Magnetic moments of Sr3VIr2O9 (P63/mmc)

The starting structure is that of Ba3Ir2InO9 (P63/mmc), with In replaced by V, and Ba replaced by Sr.

Method
VASP relaxed the atoms and the lattice in PBE+U, with PBE PAW potentials (O, V_pv, Sr_sv, Ir), a 520 eV cutoff, Gaussian smearing of 0.05 eV, U = 3.25 eV on V d and 5×5×2 k-points along the computed cell's own vectors. r2SCAN was run once at that geometry, with no U, from the same starting spins. The spins are collinear and spin–orbit coupling is left out, so no moment has an orbital part. An atom's moment is the part within a sphere round it, so the atoms' moments needn't add up to the cell's. In a test, a search of spin orders like the one below ended with antiparallel spins for three in four known antiferromagnets, and with parallel ones for seven in eight ferromagnets.

Computing times, on virtual CPUs of a shared server
Method | k-points | Work | Runs | Total CPU time
PBE+U (VASP) | 5×5×2 | 1 cell of 30 atoms, relaxed | 6 | 8.1 h
r2SCAN (VASP) | 5×5×2 | 1 cell of 30 atoms, fixed geometry | 1 | 88 min
A total includes any relaxation, mostly from another method's geometry, and further runs for band edges, spin states, other properties or references, whose cells and meshes can differ.

A machine-learned potential finds that the relaxed structure, once disturbed, distorts and gains about 26 meV per atom or more. In a metal, r2SCAN tends to overstate moments. The PBE+U formation energy is against the pure elements, each relaxed by the same method but with no U on V. It includes the fitted corrections of Wang et al. (2021) that the Materials Project uses: −0.687 eV for each O and −1.700 eV for each V. In a test on known compounds, such values lay typically 0.05 eV per atom from measured enthalpies, and over 0.18 in one case of ten. It doesn't show whether the crystal is stable against other compounds.

Structure
The crystal is hexagonal, P63/mmc (No. 194), with a = 5.590 Å, c = 14.187 Å. These and the sites are of the conventional cell, and the computed one has 30 atoms.

Element | Site | Position | Spin moment in PBE+U (μB) | Spin moment in r2SCAN (μB)
O | 6h | 0.5060, 0.0120, 1/4 | 0.03 | 0.03
O | 12k | 0.3221, 0.1611, 0.0774 | 0.05 | 0.05
V | 2a | 0, 0, 0 | −0.29 | −0.24
Sr | 4f | 1/3, 2/3, 0.0897 | 0.00 | 0.00
Sr | 2b | 0, 0, 1/4 | 0.00 | 0.00
Ir | 4f | 2/3, 1/3, 0.1563 | 0.41 | 0.41

Results
Net spin moment of the 30-atom cell: PBE+U gives 1.99 μB, r2SCAN gives 2.00 μB
Formation energy: PBE+U gives −2.297 eV/atom
Volume: PBE+U gives 12.80 Å³ per atom

In PBE+U the state given has antiparallel spins that don't cancel, and no gap or one of under 0.1 eV. Its spins started with sizes of 3 μB on V and 1 μB on Ir. The crystal was first relaxed from a start with parallel spins, and two other patterns of signs were then tried at that geometry. The first state is the one given. The nearest other had antiparallel spins that cancel, and lay 12 meV per atom of Ir above it. An order that wasn't tried may lie lower. The relaxation kept the symmetry of the atoms and their starting spins. Any distortions of under 0.02 Å were then averaged out.